Relaxed structures: BaZrGeO5

One point defect at a time was put into BaZrGeO5: Ba vacancy; H interstitial. The perfect cell has 32 atoms. Its lattice was held, and the atoms relaxed.

BaZrGeO5 (C2/c), relaxed in r2SCAN+rVV10:
{"group": "C2/c", "cell": {"a": 7.111, "b": 9.58, "c": 7.597, "beta": 113.2}, "sites": [["Ba", "4e", 0, 0.3329, 0.25], ["Ge", "4e", 0, 0.3129, 0.75], ["O", "4e", 0, 0.0674, 0.25], ["O", "8f", 0.093, 0.2067, 0.6119], ["O", "8f", 0.1898, 0.4245, 0.908], ["Zr", "4a", 0, 0, 0]]}

A neutral Ba vacancy in BaZrGeO5 (C2/c), 32-atom cell, spin-polarized, relaxed in r2SCAN:
31
Lattice="7.1573 0 0.0178 -0.5202 -4.801 -7.008 -0.5202 4.801 -7.008" pbc="T T T"
O 5.081 -0.62 -12.31
O 2.896 -0.812 -11.418
O 4.325 1.964 -11.108
Zr 4.862 -0.049 -10.335
O -0.524 0.789 -9.922
O 4.907 -2.014 -9.73
O 1.346 2.876 -9.69
Ge 0.244 1.86 -8.758
Ge 3.823 -2.98 -8.749
O 3.823 0.546 -8.749
Ba 3.823 3.183 -8.749
O 2.739 -2.014 -7.768
O 6.3 2.876 -7.808
O 4.683 -4.08 -7.658
O 1.013 0.789 -7.594
Zr 2.785 -0.049 -7.162
Zr 6.605 -4.672 -7.061
O 3.321 1.964 -6.39
O 1.288 4.116 -6.248
O -0.229 -2.881 -6.071
O 4.75 -0.812 -6.08
Ge 2.287 2.952 -5.372
Ba 5.8 1.593 -5.27
Ba 2.366 -3.208 -5.22
O 2.565 -0.62 -5.188
Ge 5.88 -1.849 -5.118
O 1.238 1.92 -4.436
O -0.279 -0.685 -4.26
Zr 1.561 0.129 -3.429
O 3.483 0.721 -2.831
O 0.765 0.688 -1.75

A neutral Ba vacancy in BaZrGeO5 (C2/c), 32-atom cell, spin-polarized, relaxed in PBEsol:
31
Lattice="7.1323 0 0.0124 -0.5131 -4.7746 -6.985 -0.5131 4.7746 -6.985" pbc="T T T"
O 5.09 -0.615 -12.282
O 2.9 -0.775 -11.383
O 4.296 1.957 -11.073
Zr 4.841 -0.05 -10.319
O -0.517 0.77 -9.904
O 4.898 -2.012 -9.724
O 1.36 2.855 -9.669
Ge 3.816 -2.974 -8.724
O 3.816 0.542 -8.724
Ge 0.25 1.841 -8.73
Ba 3.816 3.153 -8.724
O 6.273 2.855 -7.778
O 2.735 -2.012 -7.723
O 4.676 -4.084 -7.633
O 1.018 0.77 -7.556
Zr 2.792 -0.05 -7.128
Zr 6.59 -4.655 -7.041
O 3.337 1.957 -6.375
O 1.288 4.109 -6.235
O -0.214 -2.86 -6.059
O 4.733 -0.775 -6.064
Ba 5.798 1.595 -5.264
Ge 2.292 2.942 -5.349
Ba 2.347 -3.18 -5.198
O 2.543 -0.615 -5.165
Ge 5.853 -1.832 -5.113
O 1.227 1.915 -4.416
O -0.274 -0.666 -4.239
Zr 1.556 0.12 -3.421
O 3.469 0.691 -2.829
O 0.763 0.693 -1.745

A neutral Ba vacancy in BaZrGeO5 (C2/c), 32-atom cell, spin-polarized, relaxed in r2SCAN+rVV10:
31
Lattice="7.1104 0 0.0323 -0.531 -4.7901 -6.9848 -0.531 4.7901 -6.9848" pbc="T T T"
O 5.008 -0.623 -12.261
O 2.854 -0.826 -11.352
O 4.273 1.954 -11.056
Zr 4.824 -0.053 -10.288
O -0.509 0.786 -9.912
O 4.884 -2.01 -9.673
O 1.327 2.875 -9.651
Ge 3.78 -2.97 -8.711
O 3.78 0.549 -8.711
Ge 0.225 1.857 -8.727
Ba 3.78 3.186 -8.711
O 6.234 2.875 -7.771
O 2.676 -2.01 -7.749
O 4.617 -4.063 -7.597
O 0.959 0.786 -7.542
Zr 2.737 -0.053 -7.134
Zr 6.547 -4.66 -7.019
O 3.287 1.954 -6.366
O 1.277 4.108 -6.239
O -0.22 -2.87 -6.051
O 4.707 -0.826 -6.07
Ge 2.258 2.943 -5.349
Ba 2.354 -3.209 -5.197
O 2.552 -0.623 -5.161
Ba 5.738 1.581 -5.239
Ge 5.833 -1.847 -5.088
O 1.201 1.92 -4.418
O -0.296 -0.682 -4.231
Zr 1.544 0.13 -3.417
O 3.474 0.727 -2.84
O 0.756 0.707 -1.742

A neutral H interstitial in BaZrGeO5 (C2/c), 32-atom cell, relaxed in r2SCAN:
33
Lattice="7.1573 0 0.0178 -0.5202 -4.801 -7.008 -0.5202 4.801 -7.008" pbc="T T T"
O 5.275 -0.634 -12.259
O 2.587 -0.678 -11.152
Zr 4.579 0.003 -10.577
O 4.844 -1.91 -9.692
O 6.316 0.755 -9.674
O 1.264 2.795 -9.7
H 2.514 0.748 -9.223
O 3.424 0.699 -8.89
Ba 3.82 3.301 -8.796
Ge 3.756 -2.938 -8.735
Ba 0.171 -1.582 -8.723
Ge 0.155 1.845 -8.692
O 2.674 -1.917 -7.765
O 6.227 2.875 -7.738
O 4.652 -4.012 -7.637
O 1.038 0.733 -7.623
Zr 6.593 -4.749 -6.987
Zr 2.984 0.014 -6.868
O 4.943 -0.674 -6.356
O 1.336 4.1 -6.318
O -0.231 -2.788 -6.199
O 3.334 2.005 -6.208
Ba 2.285 -3.191 -5.318
Ge 5.824 -1.765 -5.241
O 2.26 -0.644 -5.196
Ba 5.838 1.622 -5.235
Ge 2.234 3.019 -5.232
O 4.736 -2.8 -4.293
O 1.153 1.985 -4.269
O 6.679 -0.685 -4.12
Zr 1.456 0.02 -3.458
O 3.406 0.762 -2.812
O 0.728 0.673 -1.719

A neutral H interstitial in BaZrGeO5 (C2/c), 32-atom cell, relaxed in PBEsol:
33
Lattice="7.1323 0 0.0124 -0.5131 -4.7746 -6.985 -0.5131 4.7746 -6.985" pbc="T T T"
O 5.247 -0.637 -12.232
O 2.58 -0.644 -11.094
Zr 4.57 0.004 -10.545
O 4.848 -1.906 -9.682
O 6.304 0.73 -9.659
O 1.289 2.781 -9.686
H 2.506 0.727 -9.196
O 3.428 0.698 -8.857
Ba 3.821 3.274 -8.774
Ge 3.748 -2.93 -8.713
Ba 0.177 -1.58 -8.696
Ge 0.169 1.831 -8.669
O 2.66 -1.907 -7.732
O 6.203 2.855 -7.71
O 4.642 -4.015 -7.608
O 1.053 0.705 -7.599
Zr 6.574 -4.722 -6.967
Zr 2.98 0.017 -6.848
O 4.926 -0.641 -6.345
O 1.328 4.102 -6.299
O -0.212 -2.769 -6.19
O 3.342 1.996 -6.196
Ba 2.284 -3.167 -5.307
Ge 5.809 -1.747 -5.226
O 2.237 -0.645 -5.19
Ba 5.826 1.623 -5.225
Ge 2.231 3.01 -5.209
O 4.71 -2.782 -4.27
O 1.137 1.975 -4.238
O 6.658 -0.657 -4.094
Zr 1.453 0.019 -3.446
O 3.391 0.728 -2.816
O 0.724 0.676 -1.715

A neutral H interstitial in BaZrGeO5 (C2/c), 32-atom cell, relaxed in r2SCAN+rVV10:
33
Lattice="7.1104 0 0.0323 -0.531 -4.7901 -6.9848 -0.531 4.7901 -6.9848" pbc="T T T"
O 5.22 -0.642 -12.201
O 2.535 -0.682 -11.091
Zr 4.529 0.003 -10.525
O 1.246 2.786 -9.66
O 4.805 -1.905 -9.646
O 6.259 0.759 -9.628
H 2.458 0.754 -9.212
O 3.361 0.706 -8.861
Ba 3.777 3.298 -8.761
Ge 3.714 -2.932 -8.697
Ba 0.157 -1.57 -8.696
Ge 0.136 1.843 -8.649
O 2.632 -1.909 -7.735
O 6.158 2.874 -7.695
O 4.593 -3.998 -7.579
O 0.996 0.737 -7.556
Zr 6.536 -4.736 -6.947
Zr 2.951 0.017 -6.844
O 4.913 -0.677 -6.346
O 1.326 4.084 -6.314
O -0.228 -2.782 -6.176
O 3.313 2.002 -6.187
Ba 2.267 -3.193 -5.303
Ge 5.776 -1.761 -5.213
O 2.249 -0.655 -5.17
Ba 5.789 1.611 -5.203
Ge 2.21 3.009 -5.213
O 4.69 -2.796 -4.267
O 1.129 1.975 -4.255
O 6.616 -0.688 -4.075
Zr 1.44 0.015 -3.445
O 3.391 0.765 -2.815
O 0.722 0.683 -1.711
